Computed properties of Ag4In4Se5S3 (P1)

This crystal was modelled from AgInS2 (Pna21) by replacing 62.5% of the S by Se in an ordered pattern.

How was it computed?
HSE06: hybrid DFT (VASP), gave the structure
r2SCAN: meta-GGA DFT (VASP), relaxed for itself

Computing times, on virtual CPUs of a shared Intel Xeon server
Method | k-points | One run
HSE06 (VASP) | 2×2×2 | 5.8 min on 16 CPUs
r2SCAN (VASP) | 4×3×4 | 3.8 min on 8 CPUs
MS1 (VASP) | 4×3×4 | 4.1 min on 6 CPUs
HSE12s (VASP) | 2×2×2 | 3.5 min on 16 CPUs
One run is the wall time to compute the 16-atom cell from scratch, at fixed geometry with those k-points, plus any analysis of its bands, orbitals and charges, which differs between methods. Semilocal runs correct the energies, forces and stresses of HSE06 (VASP) for a coarse k-mesh, and a single run's time leaves them out.

The formation energy's elemental references include the S8 molecule. The HSE06 k-mesh is coarse, which can put its gap about 0.1 eV off.

Where are the atoms?
The crystal is triclinic (P1). Its primitive cell in extended XYZ format, in Å:
16
Lattice="7.28 0.0135 -0.003 0.0157 8.5429 -0.0255 -0.0028 -0.0209 6.9289" pbc="T T T"
Se 0.526 5.344 2.574
Se 3.098 1.032 6.048
Se 0.626 1.024 2.651
Se 3.007 5.336 6.106
Se 4.305 3.189 2.644
S 6.814 3.256 5.996
S 4.196 7.537 2.526
S 6.594 7.393 6.156
Ag 0.536 1.016 6.886
Ag 6.528 7.477 3.602
Ag 3.052 5.437 3.438
Ag 4.432 3.177 6.906
In 0.529 5.331 6.903
In 6.753 3.189 3.504
In 3.101 1.034 3.445
In 4.24 7.469 0.036

What does the calculation predict?
Property | Method and value
Band gap (eV) | HSE06 gives 1.34, r2SCAN gives 0.69
Formation energy (eV/atom) | HSE06 gives −0.551, r2SCAN gives −0.547
Volume per atom (Å³) | HSE06 gives 26.93, r2SCAN gives 26.72

In HSE06 the gap is direct; the valence edge is mainly Se p, Ag d and S p; the conduction edge is mainly In s, Ag s and Se s. PBEsol in the program VASP disagrees on the band gap, giving 0.14 eV. Local-orbital WC in the program SIESTA disagrees on the band gap, giving 0.32 eV.

What is known of its stability?
At 0 K, the machine-learned potential MACE-MPA-0 finds no imaginary vibration at the zone centre.